Tetragonal Ca2Ir2In from first principles

The starting structure is a calculated one from the Alexandria database (agm002203172).

Method
Structure relaxed by r2SCAN in our DFT code. Relaxed separately: PBEsol (our DFT code) and the machine-learned potential PET-OMAD-S.

Computing times, on virtual CPUs of a shared AMD EPYC server
Method | k-points | One run
r2SCAN (our DFT code) | 5×5×8 | 66 s on 1 CPU
r2SCAN (VASP) | 5×5×8 | not given
PBEsol (our DFT code) | 5×5×8 | 43 s on 1 CPU
r2SCAN+SOC (our DFT code) | 5×5×8 | 78 s on 2 CPUs
OFR2 (VASP) | 5×5×8 | not given
HSE06 (our DFT code) | 5×5×8 | 61 s on 8 CPUs
HSE12s (our DFT code) | 5×5×8 | 54 s on 8 CPUs
PET-OMAD-S | n/a | under 1 s on 1 CPU
One run is the wall time to compute the 10-atom cell from scratch, at fixed geometry with those k-points, plus any analysis of its bands, orbitals and charges, which differs between methods.

The density of states is a broadened average over interpolated bands, and can be 20% or more from the value at the Fermi level itself.

Properties
Property | r2SCAN | PBEsol | PET-OMAD-S
Formation energy (eV/atom) | −0.467 | −0.344 | −0.339
Volume per atom (Å³) | 21.84 | 21.34 | 21.37
Bulk modulus (GPa) | n/a | 91 | 90
Density of states at E_F (states/eV per atom) | 0.25 | 0.28 | n/a
Shear modulus (GPa) | n/a | 39 | 33
Debye temperature from elasticity (K) | n/a | 249 | 230
Highest phonon at Γ (cm⁻¹) | n/a | 259 | 256

It has no band gap in r2SCAN. It has none in HSE06 or HSE12s either.

Stability
At 0 K, PBEsol finds no imaginary vibration at the zone centre.

Structure
{"space_group": "P4/mbm (No. 127)", "abc_angstrom": [6.918, 6.918, 4.563], "angles": [90, 90, 90], "sites": [["Ca", "4g", 0.3273, 0.1727, 0], ["In", "2b", 0, 0, 0.5], ["Ir", "4h", 0.1264, 0.3736, 0.5]]}